Relaxed structures: KPF6

Films of KPF6 with (11-20) faces were cut to different thicknesses. Each has the bulk's composition, and bare surfaces. The in-plane lattice was held at the bulk's, and all atoms relaxed.

KPF6 (R-3), relaxed in r2SCAN+D3(BJ)-ATM:
{"group": "R-3", "cell": {"a": 7.094, "c": 6.982}, "sites": [["F", "18f", 0.0687, 0.8587, 0.6346], ["K", "3a", 0, 0, 0], ["P", "3b", 0, 0, 0.5]]}

The (11-20) surface of KPF6 (R-3), 3.7 Å film, relaxed in r2SCAN:
8
Lattice="4.7451 0.0304 0 -1.3158 6.1028 0 0 0 15.4026" pbc="T T F"
F 3.327 0.636 6.563
F 0.091 5.503 6.569
P 2.373 0.015 7.701
F 1.508 1.406 7.709
K -0.658 3.051 7.701
F 1.921 4.727 7.694
F 3.338 0.63 8.833
F 0.102 5.497 8.839

The (11-20) surface of KPF6 (R-3), 3.7 Å film, relaxed in PBEsol:
8
Lattice="4.8307 -0.0004 0 -1.3795 6.1726 0 0 0 15.4026" pbc="T T F"
F 3.347 0.67 6.558
F 0.1 5.505 6.56
P 2.415 0 7.701
F 1.48 1.35 7.705
K -0.69 3.086 7.701
F 1.971 4.822 7.698
F 3.351 0.667 8.843
F 0.104 5.502 8.845

The (11-20) surface of KPF6 (R-3), 3.7 Å film, relaxed in r2SCAN+D3(BJ)-ATM:
8
Lattice="4.7114 0.0326 0 -1.3034 6.0625 0 0 0 15.4026" pbc="T T F"
F 3.311 0.628 6.559
F 0.071 5.482 6.574
P 2.356 0.016 7.701
F 1.511 1.419 7.72
K -0.652 3.031 7.701
F 1.897 4.676 7.683
F 3.337 0.613 8.829
F 0.097 5.467 8.843

The (11-20) surface of KPF6 (R-3), 3.7 Å film, relaxed in HSE06:
8
Lattice="4.8754 0.0191 0 -1.3674 6.2548 0 0 0 15.4026" pbc="T T F"
F 3.343 0.703 6.568
F 0.166 5.57 6.568
P 2.438 0.01 7.701
F 1.466 1.316 7.7
K -0.684 3.127 7.701
F 2.041 4.958 7.702
F 3.342 0.704 8.835
F 0.165 5.571 8.834

The (11-20) surface of KPF6 (R-3), 7.3 Å film, relaxed in r2SCAN:
16
Lattice="4.7451 0.0304 0 -1.3158 6.1028 0 0 0 19.0538" pbc="T T F"
F 3.327 0.605 6.505
F 0.013 5.573 6.573
F 1.839 4.687 7.602
P 1.064 6.116 7.648
F 1.604 1.441 7.735
K 4.084 3.084 7.882
F 3.43 0.54 8.778
F 0.119 5.539 8.846
F 2.653 3.645 10.208
F 0.657 2.542 10.276
K -1.313 6.101 11.171
F 2.483 1.641 11.319
P 1.708 3.069 11.406
F 0.933 4.498 11.452
F 0.761 2.477 12.549
F 2.758 3.612 12.481

The (11-20) surface of KPF6 (R-3), 7.3 Å film, relaxed in PBEsol:
16
Lattice="4.8307 -0.0004 0 -1.3795 6.1726 0 0 0 19.0538" pbc="T T F"
F 3.367 0.603 6.47
F -0.011 5.615 6.537
F 1.833 4.743 7.572
P 1.041 6.17 7.617
F 1.629 1.425 7.71
K 4.131 3.089 7.903
F 3.473 0.536 8.756
F 0.096 5.581 8.824
F 2.665 3.678 10.23
F 0.668 2.55 10.298
K -1.37 6.169 11.151
F 2.512 1.661 11.344
P 1.721 3.088 11.437
F 0.928 4.516 11.482
F 2.772 3.643 12.517
F 0.774 2.483 12.584

The (11-20) surface of KPF6 (R-3), 7.3 Å film, relaxed in r2SCAN+D3(BJ)-ATM:
16
Lattice="4.7114 0.0326 0 -1.3034 6.0625 0 0 0 19.0538" pbc="T T F"
F 3.204 0.649 6.468
F -0.1 5.605 6.685
F 1.802 4.641 7.479
P 1.065 6.076 7.673
F 1.632 1.447 7.907
K 4.052 3.071 7.89
F 3.537 0.469 8.711
F 0.235 5.455 8.931
F 2.521 3.671 10.122
F 0.522 2.595 10.343
F 2.428 1.617 11.147
K -1.295 6.055 11.163
P 1.691 3.05 11.381
F 0.954 4.486 11.575
F 2.856 3.522 12.369
F 0.856 2.414 12.586

The (11-20) surface of KPF6 (R-3), 7.3 Å film, relaxed in HSE06:
16
Lattice="4.8754 0.0191 0 -1.3674 6.2548 0 0 0 19.0538" pbc="T T F"
F 3.376 0.62 6.47
F 0.046 5.692 6.525
F 1.884 4.859 7.564
P 1.073 6.26 7.603
F 1.631 1.405 7.689
K 4.177 3.147 7.897
F 3.469 0.556 8.738
F 0.139 5.66 8.794
F 0.723 2.59 10.316
F 2.685 3.742 10.26
K -1.353 6.254 11.157
F 2.561 1.741 11.364
P 1.751 3.142 11.451
F 0.94 4.543 11.49
F 2.778 3.709 12.528
F 0.815 2.526 12.584

The (11-20) surface of KPF6 (R-3), 11.0 Å film, relaxed in r2SCAN:
24
Lattice="4.7451 0.0304 0 -1.3158 6.1028 0 0 0 22.705" pbc="T T F"
F 3.254 0.648 6.522
F -0.064 5.643 6.709
F 1.829 4.678 7.527
P 1.086 6.114 7.718
F 1.66 1.446 7.938
K -0.645 3.053 7.868
F 3.556 0.467 8.769
F 0.237 5.491 8.959
F 2.561 3.664 10.112
F 0.518 2.643 10.349
F 2.396 1.618 11.134
K 0 0 11.352
P 1.715 3.067 11.352
F 1.034 4.515 11.571
F 2.911 3.49 12.356
F 0.868 2.469 12.593
F 3.192 0.643 13.745
F -0.127 5.667 13.935
K 4.075 3.08 14.837
F 1.769 4.687 14.767
P 2.343 0.02 14.987
F 1.601 1.455 15.178
F 3.493 0.49 15.996
F 0.176 5.485 16.183

The (11-20) surface of KPF6 (R-3), 11.0 Å film, relaxed in PBEsol:
24
Lattice="4.8307 -0.0004 0 -1.3795 6.1726 0 0 0 22.705" pbc="T T F"
F 3.362 0.61 6.465
F -0.02 5.634 6.538
P 2.421 0.002 7.62
F 1.825 4.741 7.553
F 1.637 1.436 7.719
K 4.137 3.091 7.813
F 3.484 0.527 8.748
F 0.101 5.583 8.823
F 2.682 3.639 10.16
F 0.623 2.6 10.261
F 2.437 1.63 11.265
K 0 0 11.352
P 1.726 3.086 11.352
F 1.014 4.543 11.44
F 2.828 3.572 12.444
F 0.769 2.533 12.545
F 3.351 0.589 13.882
F -0.033 5.645 13.957
K -0.686 3.081 14.892
F 1.814 4.737 14.985
P 1.03 6.17 15.085
F 1.626 1.431 15.152
F 3.471 0.538 16.167
F 0.089 5.563 16.24

The (11-20) surface of KPF6 (R-3), 11.0 Å film, relaxed in r2SCAN+D3(BJ)-ATM:
24
Lattice="4.7114 0.0326 0 -1.3034 6.0625 0 0 0 22.705" pbc="T T F"
F 3.214 0.66 6.539
F -0.093 5.625 6.751
F 1.806 4.642 7.529
P 2.38 0.017 7.745
K -0.641 3.038 7.884
F 1.651 1.454 7.988
F 3.554 0.457 8.779
F 0.245 5.452 8.995
F 2.531 3.656 10.104
F 0.492 2.634 10.364
F 2.38 1.601 11.111
K 0 0 11.352
P 1.704 3.048 11.352
F 1.028 4.494 11.594
F 2.916 3.461 12.341
F 0.877 2.44 12.601
F 3.163 0.643 13.71
F -0.146 5.638 13.926
F 1.757 4.641 14.717
K 4.049 3.057 14.821
P 1.028 6.078 14.96
F 1.602 1.453 15.176
F 3.501 0.47 15.954
F 0.194 5.435 16.166

The (11-20) surface of KPF6 (R-3), 11.0 Å film, relaxed in HSE06 (doubtful):
24
Lattice="4.8754 0.0191 0 -1.3674 6.2548 0 0 0 22.705" pbc="T T F"
F 3.426 0.592 6.49
F 0.084 5.687 6.492
P 2.442 0.009 7.603
F 1.647 1.422 7.625
F 1.87 4.852 7.612
K -0.681 3.127 7.794
F 3.434 0.571 8.758
F 0.09 5.697 8.761
F 0.726 2.625 10.221
F 2.771 3.652 10.213
F 2.462 1.691 11.347
K 0 0 11.352
P 1.754 3.137 11.352
F 1.046 4.582 11.358
F 0.737 2.622 12.492
F 2.782 3.648 12.484
F 3.418 0.577 13.944
F 0.074 5.703 13.947
K 4.189 3.147 14.911
P 2.433 0.01 15.102
F 1.638 1.422 15.093
F 1.861 4.852 15.08
F 3.424 0.586 16.213
F 0.082 5.682 16.215

The (11-20) surface of KPF6 (R-3), 14.6 Å film, relaxed in r2SCAN:
32
Lattice="4.7451 0.0304 0 -1.3158 6.1028 0 0 0 26.3561" pbc="T T F"
F 3.243 0.65 6.557
F -0.073 5.644 6.756
F 1.825 4.678 7.561
P 1.084 6.113 7.758
K -0.648 3.053 7.921
F 1.659 1.444 7.986
F 3.561 0.465 8.803
F 0.243 5.488 9.005
F 2.561 3.667 10.162
F 0.516 2.655 10.4
F 2.39 1.614 11.17
K -1.308 6.099 11.349
P 1.717 3.065 11.406
F 1.043 4.517 11.632
F 2.918 3.475 12.405
F 0.871 2.464 12.643
F 3.217 0.618 13.713
F -0.147 5.709 13.951
F 1.728 4.667 14.725
P 2.37 0.017 14.95
K 4.079 3.085 15.007
F 1.697 1.468 15.186
F 3.571 0.427 15.956
F 0.21 5.517 16.194
F 2.529 3.697 17.351
F 0.527 2.617 17.553
F 2.428 1.637 18.371
K 3.42 6.131 18.435
P 1.688 3.072 18.599
F 0.947 4.506 18.795
F 2.844 3.541 19.6
F 0.844 2.432 19.799

The (11-20) surface of KPF6 (R-3), 14.6 Å film, relaxed in PBEsol:
32
Lattice="4.8307 -0.0004 0 -1.3795 6.1726 0 0 0 26.3561" pbc="T T F"
F 3.363 0.612 6.421
F -0.018 5.635 6.496
F 1.828 4.744 7.51
P 2.423 0.004 7.576
F 1.639 1.437 7.678
K 4.137 3.094 7.793
F 3.486 0.53 8.705
F 0.104 5.585 8.781
F 2.68 3.64 10.145
F 0.62 2.609 10.245
F 2.429 1.628 11.246
K 0.001 0.001 11.263
P 1.723 3.089 11.344
F 1.017 4.55 11.427
F 2.828 3.568 12.43
F 0.764 2.538 12.53
F 3.376 0.548 13.826
F -0.066 5.69 13.926
F 1.745 4.708 14.929
P 1.038 6.17 15.013
F 1.712 1.458 15.111
K 4.14 3.085 15.094
F 3.521 0.476 16.111
F 0.081 5.619 16.211
F 2.657 3.674 17.575
F 0.654 2.556 17.651
K -1.375 6.165 18.563
F 2.502 1.649 18.678
P 1.718 3.082 18.78
F 0.933 4.514 18.846
F 0.778 2.474 19.935
F 2.78 3.623 19.86

The (11-20) surface of KPF6 (R-3), 14.6 Å film, relaxed in r2SCAN+D3(BJ)-ATM:
32
Lattice="4.7114 0.0326 0 -1.3034 6.0625 0 0 0 26.3561" pbc="T T F"
F 3.209 0.662 6.585
F -0.097 5.625 6.805
F 1.805 4.643 7.575
P 2.38 0.018 7.794
K -0.643 3.039 7.948
F 1.651 1.454 8.042
F 3.558 0.458 8.824
F 0.25 5.451 9.047
F 2.534 3.659 10.168
F 0.493 2.645 10.425
F 2.376 1.599 11.163
P 1.706 3.048 11.418
K -1.296 6.061 11.367
F 1.036 4.498 11.662
F 2.919 3.451 12.405
F 0.875 2.438 12.66
F 3.184 0.626 13.696
F -0.163 5.676 13.951
F 1.721 4.628 14.694
P 1.05 6.078 14.938
K 4.052 3.065 14.989
F 1.684 1.464 15.193
F 3.567 0.419 15.932
F 0.222 5.467 16.188
F 2.506 3.675 17.309
F 0.502 2.606 17.532
F 2.408 1.61 18.314
K 3.399 6.087 18.408
P 1.68 3.046 18.563
F 0.951 4.484 18.781
F 2.853 3.501 19.551
F 0.851 2.402 19.771

The (11-20) surface of KPF6 (R-3), 14.6 Å film, relaxed in HSE06:
32
Lattice="4.8754 0.0191 0 -1.3674 6.2548 0 0 0 26.3561" pbc="T T F"
F 3.406 0.601 6.471
F 0.071 5.684 6.473
P 2.426 0.012 7.583
F 1.621 1.419 7.607
F 1.863 4.86 7.595
K 4.179 3.148 7.792
F 3.414 0.579 8.741
F 0.076 5.694 8.743
F 0.706 2.632 10.221
F 2.757 3.642 10.205
K 4.864 0.018 11.275
F 2.437 1.685 11.344
P 1.74 3.138 11.354
F 1.043 4.59 11.351
F 0.721 2.635 12.493
F 2.776 3.643 12.477
F 3.47 0.512 13.863
F 0.048 5.759 13.879
F 1.755 1.461 15.012
F 1.781 4.811 15.005
P 1.084 6.264 15.002
K -0.672 3.128 15.081
F 3.485 0.515 16.135
F 0.067 5.76 16.151
F 0.778 2.567 17.616
F 2.748 3.708 17.613
K -1.355 6.253 18.564
F 2.571 1.727 18.749
P 1.766 3.134 18.773
F 0.961 4.541 18.761
F 0.785 2.545 19.885
F 2.753 3.717 19.883
